Computed properties of WZr3C4 (Amm2)

This crystal was derived from WSi3C4 (Amm2; itself made from SiC by substitution) by replacing Si by Zr.

Method
Our DFT code relaxed the cell in r2SCAN, with our DFT code's soft PAW datasets, plane waves to 500 eV, Gaussian smearing of 0.1 eV. A copy was also relaxed with the hybrid HSE06 (our DFT code), PBEsol (our DFT code) and the machine-learned potential PET-OMAD-S.

Computing times, on virtual CPUs of a shared AMD EPYC server
Method | k-points | One run
r2SCAN (our DFT code) | 12×7×7 | 84 s on 1 CPU
PBEsol (our DFT code) | 12×7×7 | 80 s on 1 CPU
r2SCAN+SOC (our DFT code) | 12×7×7 | 91 s on 2 CPUs
TM (VASP) | 12×7×7 | not given
HSE06 (our DFT code) | 10×6×6 | 82 s on 6 CPUs
PET-OMAD-S | n/a | under 1 s on 1 CPU
One run is the wall time to compute the 8-atom cell from scratch, at fixed geometry with those k-points, plus any analysis of its bands, orbitals and charges, which differs between methods.

The formation energy's elemental references include diamond-cubic C. HSE06 tends to make a metal's bands too wide and its moments too large, so a GGA is often nearer to measurement. The density of states is a broadened average over interpolated bands, and can be 20% or more from the value at the Fermi level itself.

Properties
Property | r2SCAN | HSE06 | PBEsol | PET-OMAD-S
Formation energy (eV/atom) | −0.265 | −0.152 | −0.083 | −0.110
Volume per atom (Å³) | 15.43 | 15.26 | 15.11 | 15.09
Bulk modulus (GPa) | n/a | n/a | 180 | 172
Density of states at E_F (states/eV per atom) | 0.43 | 0.36 | 0.46 | n/a
Shear modulus (GPa) | n/a | n/a | 53 | 51
Debye temperature from elasticity (K) | n/a | n/a | 376 | 367
Highest phonon at Γ (cm⁻¹) | 733 | 753 | 738 | 744

It has no band gap in r2SCAN, and the states at the Fermi level are mainly Zr d and W d. It has none in HSE06 either.

Stability
At 0 K, r2SCAN finds no imaginary vibration at the zone centre.

Structure
Orthorhombic, Amm2 (No. 38), with a = 3.516 Å, b = 7.027 Å, c = 9.994 Å
C 2a (0, 0, 0.998), 4e (1/2, 0.271, 0.241), 2a (0, 0, 0.520)
Zr 4d (0, 0.251, 0.375), 2b (1/2, 0, 0.123)
W 2b (1/2, 0, 0.626)